Relaxed structures: WMoS3Se

In WMoS3Se, one Se atom in 6 was replaced by P, As or I. All runs used one cell of 36 atoms, in which the atoms and the lattice relaxed.

WMoS3Se (P-3m1), relaxed in r2SCAN+D3(BJ)-ATM:
{"group": "P-3m1", "cell": {"a": 3.203, "c": 25.386}, "sites": [["Mo", "2d", "1/3", "2/3", 0.1321], ["S", "2d", "1/3", "2/3", 0.316], ["S", "2d", "1/3", "2/3", 0.4381], ["S", "2d", "1/3", "2/3", 0.8075], ["Se", "2d", "1/3", "2/3", 0.9349], ["W", "2d", "1/3", "2/3", 0.623]]}

P substituting for Se in WMoS3Se (P-3m1), 1 in 6, spin-polarized, relaxed in r2SCAN+D3(BJ):
{"group": "P31m", "cell": {"a": 5.546, "c": 24.774}, "sites": [["Mo", "1a", 0, 0, 0.8699], ["Mo", "2b", "1/3", "2/3", 0.8701], ["Mo", "3c", 0, 0.6713, 0.1299], ["P", "1a", 0, 0, 0.0664], ["S", "1a", 0, 0, 0.1924], ["S", "1a", 0, 0, 0.5614], ["S", "1a", 0, 0, 0.6863], ["S", "2b", "1/3", "2/3", 0.1911], ["S", "2b", "1/3", "2/3", 0.5614], ["S", "2b", "1/3", "2/3", 0.6863], ["S", "3c", 0, 0.6663, 0.8084], ["S", "3c", 0, 0.6666, 0.313], ["S", "3c", 0, 0.6667, 0.4379], ["Se", "2b", "1/3", "2/3", 0.0616], ["Se", "3c", 0, 0.668, 0.9388], ["W", "1a", 0, 0, 0.3754], ["W", "2b", "1/3", "2/3", 0.3755], ["W", "3c", 0, 0.6667, 0.6239]]}

P substituting for Se in WMoS3Se (P-3m1), 1 in 6, spin-polarized, relaxed in rVV10:
{"group": "P31m", "cell": {"a": 5.628, "c": 24.999}, "sites": [["Mo", "1a", 0, 0, 0.869], ["Mo", "2b", "1/3", "2/3", 0.8692], ["Mo", "3c", 0, 0.6716, 0.1307], ["P", "1a", 0, 0, 0.0667], ["S", "1a", 0, 0, 0.1936], ["S", "1a", 0, 0, 0.5607], ["S", "1a", 0, 0, 0.6864], ["S", "2b", "1/3", "2/3", 0.1921], ["S", "2b", "1/3", "2/3", 0.5607], ["S", "2b", "1/3", "2/3", 0.6864], ["S", "3c", 0, 0.6663, 0.8072], ["S", "3c", 0, 0.6666, 0.313], ["S", "3c", 0, 0.6667, 0.4388], ["Se", "2b", "1/3", "2/3", 0.0616], ["Se", "3c", 0, 0.668, 0.9387], ["W", "1a", 0, 0, 0.3759], ["W", "2b", "1/3", "2/3", 0.3759], ["W", "3c", 0, 0.6667, 0.6235]]}

P substituting for Se in WMoS3Se (P-3m1), 1 in 6, spin-polarized, relaxed in r2SCAN+D3(BJ)-ATM:
{"group": "P31m", "cell": {"a": 5.553, "c": 25.022}, "sites": [["Mo", "1a", 0, 0, 0.8702], ["Mo", "2b", "1/3", "2/3", 0.8705], ["Mo", "3c", 0, 0.6712, 0.1298], ["P", "1a", 0, 0, 0.0672], ["S", "1a", 0, 0, 0.1917], ["S", "1a", 0, 0, 0.5619], ["S", "1a", 0, 0, 0.6856], ["S", "2b", "1/3", "2/3", 0.1902], ["S", "2b", "1/3", "2/3", 0.5619], ["S", "2b", "1/3", "2/3", 0.6856], ["S", "3c", 0, 0.6663, 0.8093], ["S", "3c", 0, 0.6665, 0.3135], ["S", "3c", 0, 0.6667, 0.4373], ["Se", "2b", "1/3", "2/3", 0.0621], ["Se", "3c", 0, 0.6679, 0.9384], ["W", "1a", 0, 0, 0.3754], ["W", "2b", "1/3", "2/3", 0.3754], ["W", "3c", 0, 0.6667, 0.6238]]}

As substituting for Se in WMoS3Se (P-3m1), 1 in 6, spin-polarized, relaxed in r2SCAN+D3(BJ):
{"group": "P31m", "cell": {"a": 5.55, "c": 24.858}, "sites": [["As", "1a", 0, 0, 0.0626], ["Mo", "1a", 0, 0, 0.8688], ["Mo", "2b", "1/3", "2/3", 0.8687], ["Mo", "3c", 0, 0.668, 0.1322], ["S", "1a", 0, 0, 0.193], ["S", "1a", 0, 0, 0.5613], ["S", "1a", 0, 0, 0.6857], ["S", "2b", "1/3", "2/3", 0.1932], ["S", "2b", "1/3", "2/3", 0.5613], ["S", "2b", "1/3", "2/3", 0.6857], ["S", "3c", 0, 0.6667, 0.4381], ["S", "3c", 0, "2/3", 0.8074], ["S", "3c", 0, 0.6667, 0.3136], ["Se", "2b", "1/3", "2/3", 0.0637], ["Se", "3c", 0, 0.6671, 0.9373], ["W", "1a", 0, 0, 0.3758], ["W", "2b", "1/3", "2/3", 0.3758], ["W", "3c", 0, 0.6667, 0.6235]]}

As substituting for Se in WMoS3Se (P-3m1), 1 in 6, spin-polarized, relaxed in rVV10:
{"group": "P31m", "cell": {"a": 5.632, "c": 25.092}, "sites": [["As", "1a", 0, 0, 0.0622], ["Mo", "1a", 0, 0, 0.8679], ["Mo", "2b", "1/3", "2/3", 0.8678], ["Mo", "3c", 0, 0.6679, 0.1328], ["S", "1a", 0, 0, 0.1939], ["S", "1a", 0, 0, 0.5605], ["S", "1a", 0, 0, 0.6857], ["S", "2b", "1/3", "2/3", 0.1943], ["S", "2b", "1/3", "2/3", 0.5606], ["S", "2b", "1/3", "2/3", 0.6857], ["S", "3c", 0, 0.6666, 0.439], ["S", "3c", 0, 0.6667, 0.8062], ["S", "3c", 0, 0.6667, 0.3138], ["Se", "2b", "1/3", "2/3", 0.0636], ["Se", "3c", 0, 0.6671, 0.9371], ["W", "1a", 0, 0, 0.3764], ["W", "2b", "1/3", "2/3", 0.3764], ["W", "3c", 0, 0.6667, 0.6232]]}

As substituting for Se in WMoS3Se (P-3m1), 1 in 6, spin-polarized, relaxed in r2SCAN+D3(BJ)-ATM:
{"group": "P31m", "cell": {"a": 5.557, "c": 25.111}, "sites": [["As", "1a", 0, 0, 0.0632], ["Mo", "1a", 0, 0, 0.8689], ["Mo", "2b", "1/3", "2/3", 0.8688], ["Mo", "3c", 0, 0.668, 0.1321], ["S", "1a", 0, 0, 0.1923], ["S", "1a", 0, 0, 0.5619], ["S", "1a", 0, 0, 0.6851], ["S", "2b", "1/3", "2/3", 0.1925], ["S", "2b", "1/3", "2/3", 0.5619], ["S", "2b", "1/3", "2/3", 0.6851], ["S", "3c", 0, 0.6667, 0.4374], ["S", "3c", 0, 0.6667, 0.8081], ["S", "3c", 0, 0.6667, 0.3142], ["Se", "2b", "1/3", "2/3", 0.0643], ["Se", "3c", 0, 0.667, 0.9367], ["W", "1a", 0, 0, 0.3758], ["W", "2b", "1/3", "2/3", 0.3758], ["W", "3c", 0, 0.6667, 0.6235]]}

I substituting for Se in WMoS3Se (P-3m1), 1 in 6, spin-polarized, relaxed in r2SCAN+D3(BJ):
{"group": "P31m", "cell": {"a": 5.55, "c": 25.37}, "sites": [["I", "1a", 0, 0, 0.0554], ["Mo", "1a", 0, 0, 0.8644], ["Mo", "2b", "1/3", "2/3", 0.8642], ["Mo", "3c", 0, 0.6566, 0.1366], ["S", "1a", 0, 0, 0.1944], ["S", "1a", 0, 0, 0.5612], ["S", "1a", 0, 0, 0.6833], ["S", "2b", "1/3", "2/3", 0.1977], ["S", "2b", "1/3", "2/3", 0.5612], ["S", "2b", "1/3", "2/3", 0.6833], ["S", "3c", 0, 0.6666, 0.4399], ["S", "3c", 0, 0.6667, 0.804], ["S", "3c", 0, 0.6669, 0.3178], ["Se", "2b", "1/3", "2/3", 0.0683], ["Se", "3c", 0, 0.6656, 0.9314], ["W", "1a", 0, 0, 0.3789], ["W", "2b", "1/3", "2/3", 0.3788], ["W", "3c", 0, 0.6667, 0.6222]]}

I substituting for Se in WMoS3Se (P-3m1), 1 in 6, spin-polarized, relaxed in rVV10:
{"group": "P31m", "cell": {"a": 5.634, "c": 25.558}, "sites": [["I", "1a", 0, 0, 0.055], ["Mo", "1a", 0, 0, 0.8637], ["Mo", "2b", "1/3", "2/3", 0.8636], ["Mo", "3c", 0, 0.6561, 0.1374], ["S", "1a", 0, 0, 0.1953], ["S", "1a", 0, 0, 0.5604], ["S", "1a", 0, 0, 0.6834], ["S", "2b", "1/3", "2/3", 0.199], ["S", "2b", "1/3", "2/3", 0.5604], ["S", "2b", "1/3", "2/3", 0.6834], ["S", "3c", 0, 0.6666, 0.4406], ["S", "3c", 0, 0.6667, 0.8029], ["S", "3c", 0, 0.6669, 0.3176], ["Se", "2b", "1/3", "2/3", 0.0682], ["Se", "3c", 0, 0.6655, 0.9316], ["W", "1a", 0, 0, 0.3791], ["W", "2b", "1/3", "2/3", 0.3791], ["W", "3c", 0, 0.6666, 0.6219]]}

I substituting for Se in WMoS3Se (P-3m1), 1 in 6, spin-polarized, relaxed in r2SCAN+D3(BJ)-ATM:
{"group": "P31m", "cell": {"a": 5.557, "c": 25.647}, "sites": [["I", "1a", 0, 0, 0.056], ["Mo", "1a", 0, 0, 0.8644], ["Mo", "2b", "1/3", "2/3", 0.8642], ["Mo", "3c", 0, 0.6566, 0.1367], ["S", "1a", 0, 0, 0.1938], ["S", "1a", 0, 0, 0.5618], ["S", "1a", 0, 0, 0.6825], ["S", "2b", "1/3", "2/3", 0.1971], ["S", "2b", "1/3", "2/3", 0.5618], ["S", "2b", "1/3", "2/3", 0.6825], ["S", "3c", 0, 0.6666, 0.4393], ["S", "3c", 0, 0.6667, 0.8046], ["S", "3c", 0, 0.6669, 0.3185], ["Se", "2b", "1/3", "2/3", 0.0692], ["Se", "3c", 0, 0.6658, 0.9306], ["W", "1a", 0, 0, 0.3789], ["W", "2b", "1/3", "2/3", 0.3789], ["W", "3c", 0, 0.6667, 0.6221]]}
